Relaxed structures: YS

In YS, one S atom in 16 was replaced by Cl or Te. All runs used one cell of 32 atoms, in which the atoms and the lattice relaxed.

Cl substituting for S in YS (Fm-3m), 1 in 16, relaxed in r2SCAN (VASP):
{"group": "Im-3m", "cell": {"a": 11.06}, "sites": [["Cl", "2a", 0, 0, 0], ["S", "6b", 0, 0, 0.5], ["S", "24h", 0, 0.2489, 0.2489], ["Y", "8c", 0.25, 0.25, 0.25], ["Y", "12d", 0, 0.25, 0.5], ["Y", "12e", 0, 0, 0.2626]]}

Cl substituting for S in YS (Fm-3m), 1 in 16, relaxed in PBEsol (VASP):
{"group": "Im-3m", "cell": {"a": 10.925}, "sites": [["Cl", "2a", 0, 0, 0], ["S", "6b", 0, 0, 0.5], ["S", "24h", 0, 0.2492, 0.2492], ["Y", "8c", 0.25, 0.25, 0.25], ["Y", "12d", 0, 0.25, 0.5], ["Y", "12e", 0, 0, 0.2605]]}

Cl substituting for S in YS (Fm-3m), 1 in 16, relaxed in LDA (CP2K):
{"group": "Im-3m", "cell": {"a": 10.805}, "sites": [["Cl", "2a", 0, 0, 0], ["S", "6b", 0, 0, 0.5], ["S", "24h", 0, 0.2493, 0.2493], ["Y", "8c", 0.25, 0.25, 0.25], ["Y", "12d", 0, 0.25, 0.5], ["Y", "12e", 0, 0, 0.2597]]}

Te substituting for S in YS (Fm-3m), 1 in 16, relaxed in r2SCAN (VASP):
{"group": "Im-3m", "cell": {"a": 11.143}, "sites": [["S", "6b", 0, 0, 0.5], ["S", "24h", 0, 0.2503, 0.2503], ["Te", "2a", 0, 0, 0], ["Y", "8c", 0.25, 0.25, 0.25], ["Y", "12d", 0, 0.25, 0.5], ["Y", "12e", 0, 0, 0.2658]]}

Te substituting for S in YS (Fm-3m), 1 in 16, relaxed in PBEsol (VASP):
{"group": "Im-3m", "cell": {"a": 11.008}, "sites": [["S", "6b", 0, 0, 0.5], ["S", "24h", 0, 0.2501, 0.2501], ["Te", "2a", 0, 0, 0], ["Y", "8c", 0.25, 0.25, 0.25], ["Y", "12d", 0, 0.25, 0.5], ["Y", "12e", 0, 0, 0.2654]]}

Te substituting for S in YS (Fm-3m), 1 in 16, relaxed in LDA (CP2K):
{"group": "Im-3m", "cell": {"a": 10.892}, "sites": [["S", "6b", 0, 0, 0.5], ["S", "24h", 0, 0.2501, 0.2501], ["Te", "2a", 0, 0, 0], ["Y", "8c", 0.25, 0.25, 0.25], ["Y", "12d", 0, 0.25, 0.5], ["Y", "12e", 0, 0, 0.2653]]}
